Computed properties of In4AlN2Sb3 (Imm2)

This crystal was derived from In4AlAs2Sb3 (Imm2; itself made from InSb by substitution) by replacing As by N.

How was it computed?
We optimised the atoms and lattice with plane-wave r2SCAN in VASP, keeping the symmetry. For comparison we relaxed it with PBEsol (VASP).

Computing times, on virtual CPUs of a shared AMD EPYC server
Method | k-points | One run
r2SCAN (VASP) | 5×5×5 | 5.5 min on 1 CPU
PBEsol (VASP) | 5×5×5 | 3.2 min on 1 CPU
LAK (VASP) | 5×5×5 | 18 min on 1 CPU
HSE06 (VASP) | 3×3×3 | 3.1 min on 16 CPUs
One run is the wall time to compute the 10-atom cell from scratch, at fixed geometry with those k-points, plus any analysis of its bands, orbitals and charges, which differs between methods.

An atom moved by 1.0 Å as the cell relaxed, so its bonds may not be those that it was built with. The cell's proportions changed by 24% as it relaxed. A machine-learned potential finds that this structure, once disturbed, distorts and gains at least 137 meV per atom.

Where are the atoms?
The crystal is orthorhombic (Imm2). Its primitive cell in POSCAR format:
In4AlN2Sb3
1.0
0 -4.3573 0
-3.6118 0 0
1.8059 -2.1786 -15.6139
Al N In Sb
1 2 4 3
Direct
0.8352 0.1648 0.3296
0.8592 0.6408 0.2815
0.4297 0.0703 0.1406
0.9573 0.0427 0.0854
0.3916 0.6084 0.2168
0.2149 0.7851 0.5703
0.5867 0.4133 0.8265
0.2843 0.2157 0.4313
0.6592 0.8408 0.6817
0.0319 0.4681 0.9363

What does the calculation predict?
Formation energy (eV/atom): r2SCAN gives 0.017, PBEsol gives 0.093
Volume per atom (Å³): r2SCAN gives 24.57, PBEsol gives 24.16
Highest TO phonon at Γ (cm⁻¹): PBEsol gives 612

It has no band gap in r2SCAN. With 7×7×7 k-points in place of 5×5×5, r2SCAN gives a formation energy of 0.038 eV/atom. The hybrid B1WC in the program VASP has no result, as it ends with partly filled bands, in which exact exchange at long range can trap a run. The machine-learned potential PET-MAD-S 1.6 has no result, as it relaxes the crystal to another structure.

What is known of its stability?
At 0 K, r2SCAN finds a vibration that is very soft or unstable.